Relaxed structures: Zr5CN4

Biaxial strain was applied to Zr5CN4 in the (10-10) plane. Positive strain is tensile. Indices refer to the conventional cell of the ordered crystal (R-3m). On the cubic axes of the simpler crystal in which C and N aren't told apart, (10-10) is of the type {211}. The atoms and the rest of the lattice relaxed, so that the only stress is the imposed one.

Zr5CN4 (R-3m), -0.8% biaxial strain in the (10-10) plane, relaxed in PBEsol (Quantum ESPRESSO):
{"group": "C2/m", "cell": {"a": 5.645, "b": 3.214, "c": 13.21, "beta": 98.01}, "sites": [["C", "2a", 0, 0, 0], ["N", "4i", 0.0989, 0.5, 0.796], ["N", "4i", 0.2, 0, 0.5997], ["Zr", "2d", 0, 0.5, 0.5], ["Zr", "4i", 0.1005, 0, 0.3021], ["Zr", "4i", 0.2003, 0.5, 0.1003]]}

Zr5CN4 (R-3m), +0.8% biaxial strain in the (10-10) plane, relaxed in PBEsol (Quantum ESPRESSO):
{"group": "C2/m", "cell": {"a": 5.577, "b": 3.265, "c": 13.427, "beta": 98.12}, "sites": [["C", "2a", 0, 0, 0], ["N", "4i", 0.0984, 0.5, 0.796], ["N", "4i", 0.1998, 0, 0.5997], ["Zr", "2d", 0, 0.5, 0.5], ["Zr", "4i", 0.1009, 0, 0.3019], ["Zr", "4i", 0.1998, 0.5, 0.0999]]}

Zr5CN4 (R-3m), +1.6% biaxial strain in the (10-10) plane, relaxed in PBEsol (Quantum ESPRESSO):
{"group": "C2/m", "cell": {"a": 5.546, "b": 3.291, "c": 13.535, "beta": 98.16}, "sites": [["C", "2a", 0, 0, 0], ["N", "4i", 0.0981, 0.5, 0.796], ["N", "4i", 0.1997, 0, 0.5997], ["Zr", "2d", 0, 0.5, 0.5], ["Zr", "4i", 0.1011, 0, 0.3019], ["Zr", "4i", 0.1994, 0.5, 0.0998]]}

Zr5CN4 (R-3m), +1.6% biaxial strain in the (10-10) plane, other dimensions held, relaxed in PBEsol (Quantum ESPRESSO):
{"group": "C2/m", "cell": {"a": 5.611, "b": 3.291, "c": 13.528, "beta": 97.95}, "sites": [["C", "2a", 0, 0, 0], ["N", "4i", 0.0983, 0.5, 0.7958], ["N", "4i", 0.1998, 0, 0.5998], ["Zr", "2d", 0, 0.5, 0.5], ["Zr", "4i", 0.1009, 0, 0.302], ["Zr", "4i", 0.1994, 0.5, 0.0997]]}
